Relaxed structures: Fe2Pt

In Fe2Pt, one Pt atom in 8 was replaced by Co or Ni. All runs used one cell of 24 atoms, in which the atoms and the lattice relaxed.

Fe2Pt (Fd-3m), spin-polarized, relaxed in r2SCAN (VASP):
{"group": "Fd-3m", "origin": 2, "cell": {"a": 6.777}, "sites": [["Fe", "16d", 0, 0, 0.5], ["Pt", "8a", 0.125, 0.125, 0.125]]}

Co substituting for Pt in Fe2Pt (Fd-3m), 1 in 8, spin-polarized, relaxed in r2SCAN (VASP):
{"group": "P-43m", "cell": {"a": 6.756}, "sites": [["Co", "1a", 0, 0, 0], ["Fe", "4e", 0.3746, 0.3746, 0.6254], ["Fe", "12i", 0.1243, 0.1243, 0.6274], ["Pt", "3c", 0, 0.5, 0.5], ["Pt", "4e", 0.2467, 0.2467, 0.2467]]}

Co substituting for Pt in Fe2Pt (Fd-3m), 1 in 8, spin-polarized, relaxed in PBEsol (VASP):
{"group": "P-43m", "cell": {"a": 6.626}, "sites": [["Co", "1a", 0, 0, 0], ["Fe", "4e", 0.3747, 0.3747, 0.6253], ["Fe", "12i", 0.1238, 0.1238, 0.6273], ["Pt", "3c", 0, 0.5, 0.5], ["Pt", "4e", 0.2468, 0.2468, 0.2468]]}

Ni substituting for Pt in Fe2Pt (Fd-3m), 1 in 8, spin-polarized, relaxed in r2SCAN (VASP):
{"group": "P-43m", "cell": {"a": 6.756}, "sites": [["Fe", "4e", 0.3747, 0.3747, 0.6253], ["Fe", "12i", 0.1243, 0.1243, 0.6265], ["Ni", "1a", 0, 0, 0], ["Pt", "3c", 0, 0.5, 0.5], ["Pt", "4e", 0.245, 0.245, 0.245]]}

Ni substituting for Pt in Fe2Pt (Fd-3m), 1 in 8, spin-polarized, relaxed in PBEsol (VASP):
{"group": "P-43m", "cell": {"a": 6.63}, "sites": [["Fe", "4e", 0.3746, 0.3746, 0.6254], ["Fe", "12i", 0.1243, 0.1243, 0.6268], ["Ni", "1a", 0, 0, 0], ["Pt", "3c", 0, 0.5, 0.5], ["Pt", "4e", 0.2457, 0.2457, 0.2457]]}
